Crystal record: La6ZnGaIn4 (I4/mmm)

This crystal was modelled from La3ZnIn2 (P4/mmm) by replacing 50% of the Zn by Ga in an ordered pattern.

Method
Structure relaxed by r2SCAN in a DFT program. Relaxed separately: the hybrid HSE06, PBEsol and the machine-learned potential SevenNet-l3i5.

Computing times, on virtual CPUs of a shared AMD EPYC server
Method | k-points | One run
r2SCAN | 6×6×6 | 2.2 min on 1 CPU
PBEsol | 6×6×6 | 77 s on 1 CPU
r2SCAN+D3(BJ)+SOC | 6×6×6 | 1.9 min on 4 CPUs
HSE06 | 6×6×6 | 61 s on 16 CPUs
SevenNet-l3i5 | n/a | under 1 s on 1 CPU
One run is the wall time to compute the 12-atom cell from scratch, at fixed geometry with those k-points, plus any analysis of its bands, orbitals and charges, which differs between methods.

HSE06 tends to make a metal's bands too wide and its moments too large, so a GGA is often nearer to measurement. The density of states is a broadened average over interpolated bands, and can be 20% or more from the value at the Fermi level itself.

Structure
{"space_group": "I4/mmm (No. 139)", "abc_angstrom": [5.46, 5.46, 23.769], "angles": [90, 90, 90], "sites": [["Ga", "2b", 0, 0, 0.5], ["Zn", "2a", 0, 0, 0], ["In", "4e", 0, 0, 0.3371], ["In", "4e", 0, 0, 0.1619], ["La", "4d", 0, 0.5, 0.25], ["La", "8g", 0, 0.5, 0.0756]]}

Properties
Property | Method and value
Formation energy (eV/atom) | r2SCAN gives −0.593, HSE06 gives −0.596, PBEsol gives −0.494, SevenNet-l3i5 gives −0.507
Volume per atom (Å³) | r2SCAN gives 29.52, HSE06 gives 29.57, PBEsol gives 28.10, SevenNet-l3i5 gives 29.55
Bulk modulus (GPa) | PBEsol gives 54, SevenNet-l3i5 gives 44
Density of states within 0.4 eV of E_F (states/eV per atom) | r2SCAN gives 0.67, HSE06 gives 0.51, PBEsol gives 0.78
Shear modulus (GPa) | PBEsol gives 23, SevenNet-l3i5 gives 9
Debye temperature from elasticity (K) | PBEsol gives 197, SevenNet-l3i5 gives 126

It has no band gap in r2SCAN. It has none in HSE06 either.

Stability
At 0 K, r2SCAN finds no imaginary vibration at the zone centre, though SevenNet-l3i5 finds it unstable, with imaginary vibration in a supercell of 48 atoms (down to 25i cm⁻¹). Its r2SCAN energy of mixing from La3ZnIn2 and La3GaIn2 in the P4/mmm structure is −7 meV/atom.